Crystal record: HgB2CGe (Pmn21)

HgB2CGe was built from CdB2CGe (Pmn21; itself made from MgB2C2 by substitution) by replacing Cd by Hg.

The geometry is from PBEsol (GPAW, 550 eV cutoff) under symmetry constraints. Values from the machine-learned potential PET-OMat-S follow a separate relaxation.

Computing times, on virtual CPUs of a shared server
Method | k-points | One run
PBEsol (GPAW) | 12×3×7 | 2.6 min on 2 CPUs
rSCAN (GPAW) | 12×3×7 | 3.9 min on 6 CPUs
PET-OMat-S | n/a | under 1 s on 1 CPU
One run is the wall time to compute the 10-atom cell from scratch, at fixed geometry with those k-points, plus any analysis of its bands, orbitals and charges, which differs between methods.

An atom moved by 1.2 Å as the cell relaxed, so its bonds may not be those that it was built with. A machine-learned potential finds that this structure, once disturbed, distorts and gains at least 70 meV per atom. The density of states is a broadened average over interpolated bands, and can be 20% or more from the value at the Fermi level itself. The formation energy's elemental references include diamond-cubic C.

data_HgB2CGe
_symmetry_space_group_name_H-M 'Pmn21'
_symmetry_Int_Tables_number 31
_cell_length_a 2.833
_cell_length_b 11.506
_cell_length_c 4.442
_cell_angle_alpha 90
_cell_angle_beta 90
_cell_angle_gamma 90
loop_
_atom_site_label
_atom_site_fract_x
_atom_site_fract_y
_atom_site_fract_z
B1 0 0.0115 0.5122
B2 0 0.5965 0.6959
C1 0 0.97 0.8516
Ge1 0 0.5508 0.2005
Hg1 0 0.7846 0.7399

At 0 K, PET-OMat-S finds it unstable, with imaginary vibration in a supercell of 80 atoms (down to 118i cm⁻¹). In PBEsol it is unstable against its elements.

Formation energy (eV/atom): PBEsol gives 0.522, PET-OMat-S gives 0.521
Volume per atom (Å³): PBEsol gives 14.48, PET-OMat-S gives 14.93
Bulk modulus (GPa): PET-OMat-S gives 84
Density of states at E_F (states/eV per atom): PBEsol gives 0.20

It has no band gap in PBEsol.